Relaxed structures: Al5P3Sb2

The amount of Zn in Al5P3Sb2 was varied, by putting it in place of one Al atom (site 2 of 3) in cells of 50, 20 and 10 atoms. In each cell the atoms and the lattice relaxed.

Zn substituting for Al (site 2 of 3) in Al5P3Sb2 (I-4m2), 4% Zn, spin-polarized, relaxed in PBEsol (VASP):
{"group": "I-4", "cell": {"a": 9.024, "c": 28.997}, "sites": [["Al", "4e", 0, 0, 0.2044], ["Al", "4e", 0, 0, 0.4102], ["Al", "8g", 0.0969, 0.7001, 0.0892], ["Al", "8g", 0.1, 0.7002, 0.2952], ["Al", "8g", 0.1003, 0.6991, 0.4993], ["Al", "8g", 0.101, 0.6997, 0.7046], ["Al", "8g", 0.1021, 0.7019, 0.9109], ["P", "2d", 0, 0.5, 0.75], ["P", "4f", 0, 0.5, 0.545], ["P", "8g", 0.1001, 0.2005, 0.0445], ["P", "8g", 0.1002, 0.1998, 0.2499], ["P", "8g", 0.1013, 0.1998, 0.455], ["Sb", "4f", 0, 0.5, 0.1479], ["Sb", "8g", 0.0996, 0.2006, 0.6478], ["Sb", "8g", 0.0998, 0.1998, 0.8529], ["Zn", "2a", 0, 0, 0]]}

Zn substituting for Al (site 2 of 3) in Al5P3Sb2 (I-4m2), 10% Zn, relaxed in PBEsol (VASP):
{"group": "C222", "cell": {"a": 5.667, "b": 29.336, "c": 5.665}, "sites": [["Al", "2c", 0, 0.5, 0.5], ["Al", "4g", 0, 0.2051, 0], ["Al", "4g", 0, 0.4123, 0], ["Al", "4h", 0, 0.0879, 0.5], ["Al", "4h", 0, 0.2956, 0.5], ["P", "4k", 0.25, 0.25, 0.7488], ["P", "8l", 0.2499, 0.4553, 0.7497], ["Sb", "8l", 0.2491, 0.1477, 0.2484], ["Zn", "2a", 0, 0, 0]]}

Zn substituting for Al (site 2 of 3) in Al5P3Sb2 (I-4m2), 20% Zn, relaxed in PBEsol (VASP):
10
Lattice="-3.941 0 0 0 -3.941 0 -1.9705 -1.9705 15.0535" pbc="T T T"
Zn 0 0 0
P -1.97 -3.941 1.342
Al -1.97 -1.97 2.586
Sb -3.941 -1.97 4.423
Al -3.941 -3.941 6.176
P -1.97 -3.941 7.527
Al -1.97 -1.97 8.878
Sb -3.941 -1.97 10.63
Al -3.941 -3.941 12.467
P -1.97 -3.941 13.712

Zn substituting for Al (site 2 of 3) in Al5P3Sb2 (I-4m2), 20% Zn, relaxed in r2SCAN (VASP):
10
Lattice="-3.9584 0 0 0 -3.9584 0 -1.9792 -1.9792 15.0391" pbc="T T T"
Zn 0 0 0
P -1.979 -3.958 1.365
Al -1.979 -1.979 2.595
Sb -3.958 -1.979 4.428
Al -3.958 -3.958 6.172
P -1.979 -3.958 7.52
Al -1.979 -1.979 8.867
Sb -3.958 -1.979 10.611
Al -3.958 -3.958 12.444
P -1.979 -3.958 13.674
